Relaxed structures: BaCaF4

Films of BaCaF4 with (11-20) faces were cut to different thicknesses. Each has the bulk's composition, and bare surfaces. Indices refer to the conventional cell of the ordered crystal (R-3m). On the cubic axes of the simpler crystal in which Ca and Ba aren't told apart, (11-20) is of the type {110}. The in-plane lattice was held at the bulk's, and all atoms relaxed.

The (11-20) surface of BaCaF4 (R-3m), 10.3 Å film, relaxed in PBEsol (VASP):
30
Lattice="7.0805 0.0003 0 -2.4165 6.7442 0 0 0 21.2587" pbc="T T F"
F 5.625 0.749 6.411
Ba -1.208 3.372 6.406
F -0.961 5.995 6.411
F 3.429 2.328 6.702
F 1.235 4.417 6.702
Ca 3.54 0 6.927
Ba 0 0 8.452
F 0.109 2.602 8.458
F 4.555 4.143 8.458
Ca 2.332 3.372 8.552
F 2.473 0.873 8.72
F 2.191 5.871 8.72
Ca 3.54 0 10.629
F 5.754 0.793 10.629
F 3.391 2.539 10.629
Ba -1.208 3.372 10.629
F 1.273 4.206 10.629
F -1.09 5.952 10.629
F 2.473 0.873 12.539
F 2.191 5.871 12.539
Ca 2.332 3.372 12.707
Ba 0 0 12.807
F 0.109 2.602 12.801
F 4.555 4.143 12.801
Ca 3.54 0 14.331
F 3.429 2.328 14.557
F 1.235 4.417 14.557
F 5.625 0.749 14.847
F -0.961 5.995 14.847
Ba -1.208 3.372 14.853
